Relaxed structures: CaSi2

In CaSi2, one Si atom in 32 was replaced by Ga or As. All runs used one cell of 48 atoms, in which the atoms and the lattice relaxed.

Ga substituting for Si in CaSi2 (R-3m), 1 in 32, relaxed in r2SCAN (VASP):
{"group": "R3m", "cell": {"a": 15.397, "c": 15.824}, "sites": [["Ca", "3a", 0, 0, 0.5021], ["Ca", "9b", 0.0005, 0.5003, 0.4997], ["Ca", "9b", 0.0834, 0.1669, 0.1668], ["Ca", "9b", 0.1672, 0.0836, 0.8327], ["Ca", "18c", 0.0834, 0.4162, 0.1669], ["Ga", "3a", 0, 0, 0.7007], ["Si", "3a", 0, 0, 0.3038], ["Si", "9b", 0.0005, 0.5002, 0.3036], ["Si", "9b", 0.0834, 0.1667, 0.3635], ["Si", "9b", 0.0835, 0.1669, 0.9699], ["Si", "9b", 0.1667, 0.0833, 0.0297], ["Si", "9b", 0.1667, 0.3334, 0.0302], ["Si", "9b", 0.1696, 0.0848, 0.6359], ["Si", "18c", 0.0831, 0.4153, 0.3627], ["Si", "18c", 0.0841, 0.4163, 0.97]]}

Ga substituting for Si in CaSi2 (R-3m), 1 in 32, relaxed in PBEsol (VASP):
{"group": "R3m", "cell": {"a": 15.292, "c": 15.675}, "sites": [["Ca", "3a", 0, 0, 0.7516], ["Ca", "9b", 0.0005, 0.5002, 0.7497], ["Ca", "9b", 0.0835, 0.1669, 0.4169], ["Ca", "9b", 0.1678, 0.0839, 0.0829], ["Ca", "18c", 0.0833, 0.4162, 0.4168], ["Ga", "3a", 0, 0, 0.9506], ["Si", "3a", 0, 0, 0.553], ["Si", "9b", 0.0006, 0.5003, 0.5529], ["Si", "9b", 0.0834, 0.1668, 0.6142], ["Si", "9b", 0.0834, 0.1669, 0.2191], ["Si", "9b", 0.1667, 0.0833, 0.2805], ["Si", "9b", 0.1667, 0.3333, 0.2811], ["Si", "9b", 0.1696, 0.0848, 0.8852], ["Si", "18c", 0.0831, 0.4153, 0.6135], ["Si", "18c", 0.0841, 0.4162, 0.2192]]}

As substituting for Si in CaSi2 (R-3m), 1 in 32, relaxed in r2SCAN (VASP):
{"group": "R3m", "cell": {"a": 15.336, "c": 15.854}, "sites": [["As", "3a", 0, 0, 0.9473], ["Ca", "3a", 0, 0, 0.7497], ["Ca", "9b", 0.0834, 0.1669, 0.4166], ["Ca", "9b", 0.1668, 0.3336, 0.0837], ["Ca", "9b", 0.1686, 0.0843, 0.0843], ["Ca", "18c", 0.0003, 0.2504, 0.7495], ["Si", "3a", 0, 0, 0.5531], ["Si", "9b", 0.0001, 0.5, 0.553], ["Si", "9b", 0.0003, 0.5002, 0.9467], ["Si", "9b", 0.0831, 0.1663, 0.2194], ["Si", "9b", 0.0833, 0.1667, 0.6138], ["Si", "9b", 0.1667, 0.0833, 0.2803], ["Si", "9b", 0.1712, 0.0856, 0.8854], ["Si", "18c", 0.0005, 0.2502, 0.5529], ["Si", "18c", 0.0006, 0.2506, 0.9476]]}

As substituting for Si in CaSi2 (R-3m), 1 in 32, relaxed in PBEsol (VASP):
{"group": "R3m", "cell": {"a": 15.225, "c": 15.707}, "sites": [["As", "3a", 0, 0, 0.6979], ["Ca", "3a", 0, 0, 0.4997], ["Ca", "9b", 0.0834, 0.1669, 0.1666], ["Ca", "9b", 0.1668, 0.3336, 0.8337], ["Ca", "9b", 0.1684, 0.0842, 0.8342], ["Ca", "18c", 0.0004, 0.2503, 0.4996], ["Si", "3a", 0, 0, 0.3023], ["Si", "9b", 0.0003, 0.5001, 0.6974], ["Si", "9b", 0.0832, 0.1663, 0.9686], ["Si", "9b", 0.0833, 0.1666, 0.3646], ["Si", "9b", 0.1667, 0.0833, 0.0311], ["Si", "9b", 0.1667, 0.3334, 0.6355], ["Si", "9b", 0.1713, 0.0856, 0.6346], ["Si", "18c", 0.0006, 0.2502, 0.3022], ["Si", "18c", 0.0008, 0.2507, 0.6985]]}
